Relaxed structures: KCl

In KCl, a fraction x of the Cl atoms was replaced by H. Every composition used one cell of 8 atoms with 4 of these sites, and the atoms and the lattice relaxed.

KCl (Fm-3m), relaxed in PBEsol (Quantum ESPRESSO):
{"group": "Fm-3m", "cell": {"a": 6.224}, "sites": [["Cl", "4b", 0, 0, 0.5], ["K", "4a", 0, 0, 0]]}

KCl (Fm-3m), relaxed in LDA (VASP):
{"group": "Fm-3m", "cell": {"a": 6.085}, "sites": [["Cl", "4b", 0, 0, 0.5], ["K", "4a", 0, 0, 0]]}

K2HCl (P4/mmm), relaxed in PBEsol (Quantum ESPRESSO):
{"group": "P4/mmm", "cell": {"a": 4.264, "c": 6.031}, "sites": [["Cl", "1c", 0.5, 0.5, 0], ["H", "1b", 0, 0, 0.5], ["K", "1a", 0, 0, 0], ["K", "1d", 0.5, 0.5, 0.5]]}

K2HCl (P4/mmm), relaxed in LDA (VASP):
{"group": "P4/mmm", "cell": {"a": 4.183, "c": 5.916}, "sites": [["Cl", "1c", 0.5, 0.5, 0], ["H", "1b", 0, 0, 0.5], ["K", "1a", 0, 0, 0], ["K", "1d", 0.5, 0.5, 0.5]]}

KH (Fm-3m), relaxed in LDA (VASP):
{"group": "Fm-3m", "cell": {"a": 5.472}, "sites": [["H", "4b", 0, 0, 0.5], ["K", "4a", 0, 0, 0]]}
